Relaxed structures: V2RuFe

Films of V2RuFe with (110) faces were cut to different thicknesses. Each has the bulk's composition, and bare surfaces. The in-plane lattice was held at the bulk's, and all atoms relaxed.

The (110) surface of V2RuFe (P4/mmm), 4.1 Å film, relaxed in PBEsol (Quantum ESPRESSO) (doubtful):
8
Lattice="5.7709 0 0 0 4.1343 0 0 0 15.0669" pbc="T T F"
V 1.392 0 6.514
V 4.379 0 6.514
Ru 2.885 2.067 6.6
Fe 0 2.067 6.757
Fe 0 0 8.31
Ru 2.885 0 8.467
V 1.392 2.067 8.553
V 4.379 2.067 8.553

The (110) surface of V2RuFe (P4/mmm), 6.2 Å film, spin-polarized, relaxed in PBEsol (Quantum ESPRESSO):
12
Lattice="5.7709 0 0 0 4.1343 0 0 0 17.1338" pbc="T T F"
V 1.404 0 6.463
V 4.367 0 6.463
Ru 2.885 2.067 6.603
Fe 0 2.067 6.741
Fe 0 0 8.567
Ru 2.885 0 8.567
V 1.376 2.067 8.567
V 4.394 2.067 8.567
Fe 0 2.067 10.393
Ru 2.885 2.067 10.531
V 1.404 0 10.671
V 4.367 0 10.671

The (110) surface of V2RuFe (P4/mmm), 8.3 Å film, spin-polarized, relaxed in PBEsol (Quantum ESPRESSO):
16
Lattice="5.7709 0 0 0 4.1343 0 0 0 19.2007" pbc="T T F"
V 1.402 0 6.465
V 4.369 0 6.465
Ru 2.885 2.067 6.599
Fe 0 2.067 6.749
V 1.381 2.067 8.539
V 4.39 2.067 8.539
Fe 0 0 8.565
Ru 2.885 0 8.556
Fe 0 2.067 10.636
Ru 2.885 2.067 10.644
V 1.381 0 10.662
V 4.39 0 10.662
Fe 0 0 12.451
Ru 2.885 0 12.602
V 1.402 2.067 12.735
V 4.369 2.067 12.735
